Relaxed structures: Pt2Si

The amount of Ni in Pt2Si was varied, by putting it in place of one Pt atom (11-fold site) in cells of 27, 18 and 9 atoms. In each cell the atoms and the lattice relaxed.

Pt2Si (P-62m), relaxed in LDA (Quantum ESPRESSO):
{"group": "P-62m", "cell": {"a": 6.448, "c": 3.519}, "sites": [["Pt", "3f", 0, 0.3812, 0], ["Pt", "3g", 0, 0.7227, 0.5], ["Si", "1a", 0, 0, 0], ["Si", "2d", "1/3", "2/3", 0.5]]}

Pt2Si (P-62m), relaxed in SG4 (VASP):
{"group": "P-62m", "cell": {"a": 6.485, "c": 3.534}, "sites": [["Pt", "3f", 0, 0.3837, 0], ["Pt", "3g", 0, 0.725, 0.5], ["Si", "1a", 0, 0, 0], ["Si", "2d", "1/3", "2/3", 0.5]]}

Pt2Si (P-62m), relaxed in r2SCAN+SOC (our DFT code):
{"group": "P-62m", "cell": {"a": 6.471, "c": 3.61}, "sites": [["Pt", "3f", 0, 0.3809, 0], ["Pt", "3g", 0, 0.7233, 0.5], ["Si", "1a", 0, 0, 0], ["Si", "2d", "1/3", "2/3", 0.5]]}

Ni substituting for Pt (11-fold site) in Pt2Si (P-62m), 5.56% Ni, relaxed in r2SCAN (our DFT code):
27
Lattice="-3.2018 5.6354 3.6006 -3.2018 -5.6354 3.6006 6.402 0 3.5992" pbc="T T T"
Pt -1.197 -2.163 3.604
Si 0.011 0 3.607
Pt 2.452 0 3.603
Pt -1.197 2.163 3.604
Pt -2.285 -4.12 5.362
Si 0.02 -3.742 5.366
Si -3.186 -1.911 5.364
Si 3.223 -1.894 5.387
Pt 0.894 -1.543 5.422
Pt -1.801 0 5.422
Pt 4.641 0 5.425
Pt 0.894 1.543 5.422
Si -3.186 1.911 5.364
Si 3.223 1.894 5.387
Si 0.02 3.742 5.366
Pt -2.285 4.12 5.362
Pt 1.927 -3.503 7.215
Pt -1.299 -2.125 7.2
Si -6.367 0 7.202
Ni -3.982 0 7.203
Si -0.013 0 7.211
Pt 2.442 0 7.231
Pt -1.299 2.125 7.2
Pt 1.927 3.503 7.215
Pt 0.892 -1.531 9.042
Pt -1.788 0 8.981
Pt 0.892 1.531 9.042

Ni substituting for Pt (11-fold site) in Pt2Si (P-62m), 5.56% Ni, relaxed in PBEsol (our DFT code):
27
Lattice="-3.2229 5.6226 3.5338 -3.2229 -5.6226 3.5338 6.4461 0 3.5341" pbc="T T T"
Pt -1.205 -2.156 3.537
Si 0.01 0 3.535
Pt 2.475 0 3.519
Pt -1.205 2.156 3.537
Pt -2.312 -4.105 5.256
Si 0.007 -3.736 5.259
Si -3.216 -1.897 5.307
Si 3.234 -1.886 5.305
Pt 0.899 -1.536 5.315
Pt -1.813 0 5.342
Pt 4.664 0 5.315
Pt 0.899 1.536 5.315
Si -3.216 1.897 5.307
Si 3.234 1.886 5.305
Si 0.007 3.736 5.259
Pt -2.312 4.105 5.256
Pt 1.946 -3.486 7.072
Pt -1.258 -2.153 7.067
Si -6.427 0 7.062
Ni -4.008 0 7.061
Si 0.003 0 7.08
Pt 2.476 0 7.101
Pt -1.258 2.153 7.067
Pt 1.946 3.486 7.072
Pt -1.812 0 8.79
Pt 0.9 -1.528 8.875
Pt 0.9 1.528 8.875

Ni substituting for Pt (11-fold site) in Pt2Si (P-62m), 5.56% Ni, relaxed in SG4 (VASP):
27
Lattice="-3.2256 5.6167 3.5191 -3.2256 -5.6167 3.5191 6.4523 0 3.5201" pbc="T T T"
Pt -1.207 -2.163 3.521
Si 0.01 0 3.519
Pt 2.486 0 3.503
Pt -1.207 2.163 3.521
Pt -2.319 -4.105 5.234
Si 0.004 -3.733 5.242
Si 0.004 3.733 5.242
Pt -2.319 4.105 5.234
Si -3.22 -1.892 5.286
Si 3.234 -1.883 5.288
Pt 0.895 -1.527 5.292
Pt -1.804 0 5.319
Pt 4.674 0 5.293
Pt 0.895 1.527 5.292
Si -3.22 1.892 5.286
Si 3.234 1.883 5.288
Pt 1.949 -3.473 7.042
Pt -1.258 -2.161 7.038
Si -6.438 0 7.032
Ni -3.999 0 7.029
Pt -1.258 2.161 7.038
Pt 1.949 3.473 7.042
Si 0.004 0 7.052
Pt 2.488 0 7.073
Pt 0.897 -1.521 8.837
Pt -1.806 0 8.753
Pt 0.897 1.521 8.837

Ni substituting for Pt (11-fold site) in Pt2Si (P-62m), 5.56% Ni, relaxed in r2SCAN+SOC (our DFT code):
27
Lattice="-3.2017 5.6263 3.6009 -3.2017 -5.6263 3.6009 6.4027 0 3.6003" pbc="T T T"
Pt -1.193 -2.159 3.603
Si 0.01 0 3.606
Pt 2.449 0 3.6
Pt -1.193 2.159 3.603
Pt -2.285 -4.112 5.361
Si 0.019 -3.737 5.375
Si -3.187 -1.907 5.369
Si 3.222 -1.891 5.393
Pt 0.895 -1.542 5.422
Pt -1.801 0 5.419
Pt 4.639 0 5.424
Pt 0.895 1.542 5.422
Si -3.187 1.907 5.369
Si 3.222 1.891 5.393
Si 0.019 3.737 5.375
Pt -2.285 4.112 5.361
Pt 1.932 -3.499 7.215
Pt -1.298 -2.118 7.2
Si -6.364 0 7.202
Ni -3.981 0 7.201
Si -0.013 0 7.211
Pt 2.441 0 7.231
Pt -1.298 2.118 7.2
Pt 1.932 3.499 7.215
Pt 0.893 -1.529 9.041
Pt -1.787 0 8.984
Pt 0.893 1.529 9.041

Ni substituting for Pt (11-fold site) in Pt2Si (P-62m), 5.56% Ni, relaxed in HSE06 (our DFT code):
27
Lattice="-3.2099 5.6172 3.5614 -3.2099 -5.6172 3.5614 6.4201 0 3.5616" pbc="T T T"
Pt 2.47 0 3.548
Pt -1.198 -2.163 3.561
Si 0.016 0 3.559
Pt -1.198 2.163 3.561
Pt -2.301 -4.104 5.294
Si 0.013 -3.733 5.305
Si -3.202 -1.895 5.338
Si 3.223 -1.883 5.349
Si -3.202 1.895 5.338
Si 3.223 1.883 5.349
Si 0.013 3.733 5.305
Pt -2.301 4.104 5.294
Pt 0.893 -1.53 5.358
Pt -1.796 0 5.37
Pt 4.653 0 5.36
Pt 0.893 1.53 5.358
Pt 1.93 -3.476 7.133
Pt -1.278 -2.146 7.12
Si -6.396 0 7.122
Ni -3.971 0 7.116
Si -0.005 0 7.134
Pt -1.278 2.146 7.12
Pt 1.93 3.476 7.133
Pt 2.465 0 7.158
Pt 0.888 -1.523 8.947
Pt -1.791 0 8.869
Pt 0.888 1.523 8.947

Ni substituting for Pt (11-fold site) in Pt2Si (P-62m), 8.33% Ni, relaxed in r2SCAN (our DFT code):
{"group": "Amm2", "cell": {"a": 7.094, "b": 11.08, "c": 6.59}, "sites": [["Ni", "2a", 0, 0, 0.3702], ["Pt", "2b", 0.5, 0, 0.3951], ["Pt", "4c", 0.2122, 0, 0.7161], ["Pt", "4d", 0, 0.2136, 0.8469], ["Pt", "4e", 0.5, 0.1789, 0.7853], ["Pt", "8f", 0.2576, 0.1345, 0.1368], ["Si", "2a", 0, 0, 0.015], ["Si", "2b", 0.5, 0, 0.9932], ["Si", "8f", 0.2549, 0.1654, 0.4957]]}

Ni substituting for Pt (11-fold site) in Pt2Si (P-62m), 8.33% Ni, relaxed in PBEsol (our DFT code):
{"group": "Amm2", "cell": {"a": 6.99, "b": 11.194, "c": 6.513}, "sites": [["Ni", "2a", 0, 0, 0.3725], ["Pt", "2b", 0.5, 0, 0.3929], ["Pt", "4c", 0.2235, 0, 0.716], ["Pt", "4d", 0, 0.2032, 0.8287], ["Pt", "4e", 0.5, 0.1829, 0.7926], ["Pt", "8f", 0.2545, 0.1347, 0.1395], ["Si", "2a", 0, 0, 0.0128], ["Si", "2b", 0.5, 0, 0.9932], ["Si", "8f", 0.2501, 0.1675, 0.499]]}

Ni substituting for Pt (11-fold site) in Pt2Si (P-62m), 8.33% Ni, relaxed in SG4 (VASP):
{"group": "Amm2", "cell": {"a": 6.988, "b": 11.228, "c": 6.467}, "sites": [["Ni", "2a", 0, 0, 0.3768], ["Pt", "2b", 0.5, 0, 0.3903], ["Pt", "4c", 0.2328, 0, 0.7183], ["Pt", "4d", 0, 0.1983, 0.8171], ["Pt", "4e", 0.5, 0.1868, 0.7981], ["Pt", "8f", 0.2513, 0.1343, 0.1397], ["Si", "2a", 0, 0, 0.0099], ["Si", "2b", 0.5, 0, 0.995], ["Si", "8f", 0.2489, 0.1682, 0.5005]]}

Ni substituting for Pt (11-fold site) in Pt2Si (P-62m), 8.33% Ni, relaxed in r2SCAN+SOC (our DFT code):
{"group": "Amm2", "cell": {"a": 7.089, "b": 11.068, "c": 6.589}, "sites": [["Ni", "2a", 0, 0, 0.3704], ["Pt", "2b", 0.5, 0, 0.3946], ["Pt", "4c", 0.2131, 0, 0.716], ["Pt", "4d", 0, 0.2126, 0.8458], ["Pt", "4e", 0.5, 0.179, 0.7861], ["Pt", "8f", 0.2574, 0.1346, 0.1371], ["Si", "2a", 0, 0, 0.0147], ["Si", "2b", 0.5, 0, 0.9933], ["Si", "8f", 0.2546, 0.1655, 0.4957]]}

Ni substituting for Pt (11-fold site) in Pt2Si (P-62m), 8.33% Ni, relaxed in HSE06 (our DFT code):
{"group": "Amm2", "cell": {"a": 7.112, "b": 11.217, "c": 6.402}, "sites": [["Ni", "2a", 0, 0, 0.3799], ["Pt", "2b", 0.5, 0, 0.3886], ["Pt", "4c", 0.2384, 0, 0.7209], ["Pt", "4d", 0, 0.1956, 0.8094], ["Pt", "4e", 0.5, 0.1882, 0.7988], ["Pt", "8f", 0.2491, 0.134, 0.1397], ["Si", "2a", 0, 0, 0.0088], ["Si", "2b", 0.5, 0, 0.9981], ["Si", "8f", 0.2482, 0.1684, 0.5019]]}

Ni substituting for Pt (11-fold site) in Pt2Si (P-62m), 16.7% Ni, relaxed in r2SCAN (our DFT code):
9
Lattice="0 0 -3.5651 3.1601 -5.6485 0 -3.1601 -5.6485 0" pbc="T T T"
Si 0.037 -7.585 -1.783
Pt -2.243 -7.129 -1.783
Pt 1.355 -5.648 -1.783
Pt -2.243 -4.168 -1.783
Si 0.037 -3.712 -1.783
Pt 1.889 -7.79 0
Si -3.128 -5.648 0
Ni -0.753 -5.648 0
Pt 1.889 -3.507 0

Ni substituting for Pt (11-fold site) in Pt2Si (P-62m), 16.7% Ni, relaxed in PBEsol (our DFT code):
9
Lattice="0 0 -3.4844 3.1976 -5.6307 0 -3.1976 -5.6307 0" pbc="T T T"
Si 0.019 -7.551 -1.742
Pt -2.273 -7.114 -1.742
Pt 1.357 -5.631 -1.742
Pt -2.273 -4.147 -1.742
Si 0.019 -3.711 -1.742
Pt 1.943 -7.777 0
Si -3.171 -5.631 0
Ni -0.761 -5.631 0
Pt 1.943 -3.484 0

Ni substituting for Pt (11-fold site) in Pt2Si (P-62m), 16.7% Ni, relaxed in LDA (Quantum ESPRESSO):
9
Lattice="0 0 -3.4559 3.1747 -5.5979 0 -3.1747 -5.5979 0" pbc="T T T"
Si 0.02 -7.51 -1.728
Pt -2.253 -7.074 -1.728
Pt 1.337 -5.598 -1.728
Pt -2.253 -4.122 -1.728
Si 0.02 -3.686 -1.728
Pt 1.931 -7.728 0
Si -3.147 -5.598 0
Ni -0.761 -5.598 0
Pt 1.931 -3.468 0

Ni substituting for Pt (11-fold site) in Pt2Si (P-62m), 16.7% Ni, relaxed in SG4 (VASP):
9
Lattice="0 0 -3.4725 3.2012 -5.6229 0 -3.2012 -5.6229 0" pbc="T T T"
Si 0.015 -7.536 -1.736
Pt -2.281 -7.101 -1.736
Pt 1.37 -5.623 -1.736
Pt -2.281 -4.144 -1.736
Si 0.015 -3.71 -1.736
Pt 1.944 -7.775 0
Si -3.178 -5.623 0
Ni -0.75 -5.623 0
Pt 1.944 -3.47 0

Ni substituting for Pt (11-fold site) in Pt2Si (P-62m), 16.7% Ni, relaxed in r2SCAN+SOC (our DFT code):
9
Lattice="0 0 -3.5662 3.1621 -5.6333 0 -3.1621 -5.6333 0" pbc="T T T"
Si 0.034 -7.562 -1.783
Pt -2.246 -7.11 -1.783
Pt 1.36 -5.633 -1.783
Pt -2.246 -4.156 -1.783
Si 0.034 -3.704 -1.783
Pt 1.89 -7.768 0
Si -3.127 -5.633 0
Ni -0.75 -5.633 0
Pt 1.89 -3.498 0

Ni substituting for Pt (11-fold site) in Pt2Si (P-62m), 16.7% Ni, relaxed in HSE06 (our DFT code):
9
Lattice="0 0 -3.5307 3.1685 -5.6222 0 -3.1685 -5.6222 0" pbc="T T T"
Si 0.025 -7.537 -1.765
Pt -2.261 -7.093 -1.765
Pt 1.37 -5.622 -1.765
Pt -2.261 -4.151 -1.765
Si 0.025 -3.707 -1.765
Pt 1.9 -7.775 0
Si -3.137 -5.622 0
Ni -0.731 -5.622 0
Pt 1.9 -3.47 0
